Computed properties of Sr4PbTeSe4 (I4/m)

This crystal was derived from Sr4PbS5 (I4/m) by replacing S by Se, then replacing 20% of the Se by Te in an ordered pattern.

Our DFT code relaxed the cell in r2SCAN, with our DFT code's soft PAW datasets, plane waves to 500 eV, Gaussian smearing of 0.02 eV. That geometry also served for the hybrid HSE06 (VASP). A copy was also relaxed with PBEsol (our DFT code).

Computing times, on virtual CPUs of a shared AMD EPYC server
Method | k-points | One run
r2SCAN (our DFT code) | 5×5×5 | 69 s on 1 CPU
PBEsol (our DFT code) | 5×5×5 | 40 s on 1 CPU
HSE06 (VASP) | 3×3×3 | not given
One run is the wall time to compute the 10-atom cell from scratch, at fixed geometry with those k-points, plus any analysis of its bands, orbitals and charges, which differs between methods.

Spin-orbit coupling is left out of the properties listed below, though the crystal holds Pb and Te.

Property | r2SCAN | HSE06 | PBEsol
Band gap (eV) | 2.15 | 2.33 | 1.71
Formation energy (eV/atom) | −1.969 | n/a | −1.701
Volume per atom (Å³) | 31.93 | n/a | 30.72
Mean static permittivity | 22.1 | n/a | 20.1

In r2SCAN the valence edge is mainly Te p.

At 0 K, r2SCAN finds no imaginary vibration at the zone centre. Its r2SCAN energy of mixing from Sr4PbSe5 and Sr4PbTe5 in the I4/m structure is +9 meV/atom.

The crystal is tetragonal (I4/m). Its primitive cell in JSON:
{"lattice_angstrom": [[-5.021, 5.021, 3.166], [5.021, -5.021, 3.166], [5.021, 5.021, -3.166]], "species": ["Te", "Se", "Se", "Se", "Se", "Sr", "Sr", "Sr", "Sr", "Pb"], "fractional": [[0.5, 0.5, 0.0], [0.1026, 0.6989, 0.8016], [0.8974, 0.3011, 0.1984], [0.3011, 0.1026, 0.4037], [0.6989, 0.8974, 0.5963], [0.1909, 0.3933, 0.5841], [0.8091, 0.6067, 0.4159], [0.6067, 0.1909, 0.7976], [0.3933, 0.8091, 0.2024], [0.0, 0.0, 0.0]]}